Tetragonal LiBe2CdGe from first principles

LiBe2CdGe was built from LiBe2PbGe (P4/nmm; itself made from CaBe2Ge2 by substitution) by replacing Pb by Cd.

Method
Structure relaxed by PBE in the program VASP. Relaxed separately: the machine-learned potential PET-OMAD-S.

Computing times, on virtual CPUs of a shared server
Method | k-points | One run
PBE (VASP) | 8×8×3 | 3.2 min on 1 CPU
PET-OMAD-S | n/a | under 1 s on 1 CPU
One run is the wall time to compute the 10-atom cell from scratch, at fixed geometry with those k-points, plus any analysis of its bands, orbitals and charges, which differs between methods.

The density of states is a broadened average over interpolated bands, and can be 20% or more from the value at the Fermi level itself. In a related crystal, the density of states at E_F still moved on a denser k-mesh.

Structure
The crystal is tetragonal (P4/nmm). Its primitive cell in fractional coordinates:
a, b, c = 3.658, 3.658, 11.828 Å; α, β, γ = 90°, 90°, 90°
Li 0.5 0 0.78
Li 0 0.5 0.22
Be 0 0.5 0.8695
Be 0.5 0 0.1305
Be 0.5 0.5 0.5
Be 0 0 0.5
Ge 0.5 0.5 0
Ge 0 0 0
Cd 0.5 0 0.3401
Cd 0 0.5 0.6599

Stability
At 0 K, PET-OMAD-S finds almost no stiffness against one strain. In PBE it is unstable against its elements.

Properties
Property | PBE | PET-OMAD-S
Formation energy (eV/atom) | 0.270 | 0.229
Volume per atom (Å³) | 15.83 | 15.28
Density of states at E_F (states/eV per atom) | 0.36 | n/a

It has no band gap in PBE.